Relaxed structures: AlB3N4

In AlB3N4, every N atom was replaced by P, As or Sb. Each began in the structure of AlB3N4, and the atoms and the lattice relaxed within its symmetry.

AlB3P4 (P-6m2), unstable to distortion according to a learned potential, relaxed in PBE+D3(BJ) (Quantum ESPRESSO):
{"group": "P-6m2", "cell": {"a": 3.431, "c": 14.119}, "sites": [["Al", "1a", 0, 0, 0], ["B", "1b", 0, 0, 0.5], ["B", "2h", "1/3", "2/3", 0.2515], ["P", "1c", "1/3", "2/3", 0], ["P", "1d", "1/3", "2/3", 0.5], ["P", "2i", "2/3", "1/3", 0.2521]]}

AlB3As4 (P-6m2), unstable to distortion according to a learned potential, relaxed in PBE+D3(BJ) (Quantum ESPRESSO):
{"group": "P-6m2", "cell": {"a": 3.598, "c": 14.499}, "sites": [["Al", "1a", 0, 0, 0], ["As", "1c", "1/3", "2/3", 0], ["As", "1d", "1/3", "2/3", 0.5], ["As", "2i", "2/3", "1/3", 0.2535], ["B", "1b", 0, 0, 0.5], ["B", "2h", "1/3", "2/3", 0.2525]]}

AlB3Sb4 (P-6m2), unstable to distortion according to a learned potential, relaxed in PBE+D3(BJ) (Quantum ESPRESSO):
{"group": "P-6m2", "cell": {"a": 4.01, "c": 12.687}, "sites": [["Al", "1a", 0, 0, 0], ["B", "1b", 0, 0, 0.5], ["B", "2h", "1/3", "2/3", 0.3059], ["Sb", "1c", "1/3", "2/3", 0], ["Sb", "1d", "1/3", "2/3", 0.5], ["Sb", "2i", "2/3", "1/3", 0.2534]]}
